Relaxed structures: InGaAl2O6

A uniaxial stress strained InGaAl2O6 along [0001]. Positive strain is tensile. The atoms and the rest of the lattice relaxed, so that the only stress is the imposed one.

InGaAl2O6 (R3), -2.4% uniaxial strain along [0001], relaxed in PBEsol (VASP):
{"group": "R3", "cell": {"a": 5.046, "c": 13.021}, "sites": [["Al", "3a", 0, 0, 0.1472], ["Al", "3a", 0, 0, 0.6509], ["Ga", "3a", 0, 0, 0.3595], ["In", "3a", 0, 0, 0.8718], ["O", "9b", 0.0105, 0.3696, 0.4099], ["O", "9b", 0.0191, 0.6149, 0.9137]]}

InGaAl2O6 (R3), -1.2% uniaxial strain along [0001], relaxed in PBEsol (VASP):
{"group": "R3", "cell": {"a": 5.034, "c": 13.181}, "sites": [["Al", "3a", 0, 0, 0.1474], ["Al", "3a", 0, 0, 0.6513], ["Ga", "3a", 0, 0, 0.3586], ["In", "3a", 0, 0, 0.8704], ["O", "9b", 0.0106, 0.3692, 0.4101], ["O", "9b", 0.019, 0.6149, 0.914]]}

InGaAl2O6 (R3), +1.2% uniaxial strain along [0001], relaxed in PBEsol (VASP):
{"group": "R3", "cell": {"a": 5.01, "c": 13.501}, "sites": [["Al", "3a", 0, 0, 0.3481], ["Al", "3a", 0, 0, 0.8523], ["Ga", "3a", 0, 0, 0.6431], ["In", "3a", 0, 0, 0.1323], ["O", "9b", 0.035, 0.344, 0.9228], ["O", "9b", 0.0702, 0.7182, 0.4186]]}

InGaAl2O6 (R3), +2.4% uniaxial strain along [0001], relaxed in PBEsol (VASP):
{"group": "R3", "cell": {"a": 4.999, "c": 13.661}, "sites": [["Al", "3a", 0, 0, 0.1478], ["Al", "3a", 0, 0, 0.6523], ["Ga", "3a", 0, 0, 0.3561], ["In", "3a", 0, 0, 0.8665], ["O", "9b", 0.0106, 0.3678, 0.4107], ["O", "9b", 0.0185, 0.6154, 0.9151]]}

InGaAl2O6 (R3), +2.4% uniaxial strain along [0001], other dimensions held, relaxed in PBEsol (VASP):
{"group": "R3", "cell": {"a": 5.021, "c": 13.661}, "sites": [["Al", "3a", 0, 0, 0.348], ["Al", "3a", 0, 0, 0.8524], ["Ga", "3a", 0, 0, 0.6439], ["In", "3a", 0, 0, 0.1335], ["O", "9b", 0.0345, 0.3442, 0.9226], ["O", "9b", 0.0694, 0.7172, 0.4182]]}
